Relaxed structures: FeS2

In FeS2, a fraction x of the S atoms was replaced by Se. Every composition used one cell of 12 atoms with 8 of these sites, and the atoms and the lattice relaxed.

Fe2SeS3 (Pm), relaxed in PBEsol (VASP):
{"group": "Pm", "cell": {"a": 4.47, "b": 3.398, "c": 5.434, "beta": 91.15}, "sites": [["Fe", "1a", 0.9887, 0, 0.0056], ["Fe", "1b", 0.5052, 0.5, 0.4927], ["S", "1a", 0.2113, 0, 0.3716], ["S", "1a", 0.7907, 0, 0.6257], ["S", "1b", 0.7143, 0.5, 0.1323], ["Se", "1b", 0.2898, 0.5, 0.8722]]}

Fe2SeS3 (Pm), relaxed in PBE (Quantum ESPRESSO):
{"group": "Pm", "cell": {"a": 4.542, "b": 3.442, "c": 5.507, "beta": 91.19}, "sites": [["Fe", "1a", 0.9891, 0, 0.0057], ["Fe", "1b", 0.5053, 0.5, 0.4927], ["S", "1a", 0.2116, 0, 0.3715], ["S", "1a", 0.7904, 0, 0.6257], ["S", "1b", 0.7136, 0.5, 0.1316], ["Se", "1b", 0.29, 0.5, 0.8728]]}

FeSeS (Pmn21), relaxed in PBE (Quantum ESPRESSO):
{"group": "Pmn2_1", "cell": {"a": 3.494, "b": 4.631, "c": 5.595}, "sites": [["Fe", "2a", 0, 0.7666, 0.0022], ["S", "2a", 0, 0.9636, 0.3694], ["Se", "2a", 0, 0.537, 0.6284]]}

Fe2Se3S (Pm), relaxed in PBEsol (VASP):
{"group": "Pm", "cell": {"a": 4.647, "b": 3.499, "c": 5.611, "beta": 91.2}, "sites": [["Fe", "1a", 0.5119, 0, 0.5054], ["Fe", "1b", 0.9943, 0.5, 0.9919], ["S", "1b", 0.7822, 0.5, 0.6337], ["Se", "1a", 0.2806, 0, 0.8651], ["Se", "1a", 0.7162, 0, 0.1324], ["Se", "1b", 0.2147, 0.5, 0.3715]]}

Fe2Se3S (Pm), relaxed in PBE (Quantum ESPRESSO):
{"group": "Pm", "cell": {"a": 4.724, "b": 3.548, "c": 5.691, "beta": 91.24}, "sites": [["Fe", "1a", 0.9942, 0, 0.9918], ["Fe", "1b", 0.5115, 0.5, 0.5054], ["S", "1a", 0.7823, 0, 0.6336], ["Se", "1a", 0.2151, 0, 0.3717], ["Se", "1b", 0.2811, 0.5, 0.8659], ["Se", "1b", 0.7158, 0.5, 0.1316]]}
